Crystal record: BaZnSn3 (I4mm)

BaZnSn3 was built from BaPdSn3 (I4mm) by replacing Pd by Zn.

How was it computed?
VASP relaxed the cell in r2SCAN, with PBE PAW potentials (Zn, Sn_d, Ba_sv_GW), a 520 eV cutoff, Gaussian smearing of 0.1 eV. A copy was also relaxed with PBEsol (VASP) and the machine-learned potential SevenNet-l3i5.

Computing times, on virtual CPUs of a shared Intel Xeon server
Method | k-points | One run
r2SCAN (VASP) | 9×9×9 | not given
r2SCAN (GPAW) | 9×9×9 | 3.8 min on 8 CPUs
PBEsol (VASP) | 9×9×9 | not given
MS1 (VASP) | 9×9×9 | not given
HSE06 (VASP) | 8×8×8 | not given
SevenNet-l3i5 | n/a | under 1 s on 1 CPU
One run is the wall time to compute the 5-atom cell from scratch, at fixed geometry with those k-points, plus any analysis of its bands, orbitals and charges, which differs between methods. HSE06 (VASP) takes its exact exchange from every second k-point along each axis.

The density of states is a broadened average over interpolated bands, and can be 20% or more from the value at the Fermi level itself.

Where are the atoms?
data_BaZnSn3
_symmetry_space_group_name_H-M 'I4mm'
_symmetry_Int_Tables_number 107
_cell_length_a 5.172
_cell_length_b 5.172
_cell_length_c 10.747
_cell_angle_alpha 90
_cell_angle_beta 90
_cell_angle_gamma 90
loop_
_atom_site_label
_atom_site_fract_x
_atom_site_fract_y
_atom_site_fract_z
Zn1 0 0 0.6501
Sn1 0 0 0.3991
Sn2 0 0.5 0.2537
Ba1 0 0 0.0056

What is known of its stability?
At 0 K, SevenNet-l3i5 finds almost no stiffness against one strain.

What does the calculation predict?
Property | Method and value
Formation energy (eV/atom) | r2SCAN gives −0.400, PBEsol gives −0.421, SevenNet-l3i5 gives −0.397
Volume per atom (Å³) | r2SCAN gives 28.75, PBEsol gives 27.73, SevenNet-l3i5 gives 29.92
Density of states at E_F (states/eV per atom) | r2SCAN gives 0.32, PBEsol gives 0.35

It has no band gap in r2SCAN. It has none in HSE06 either.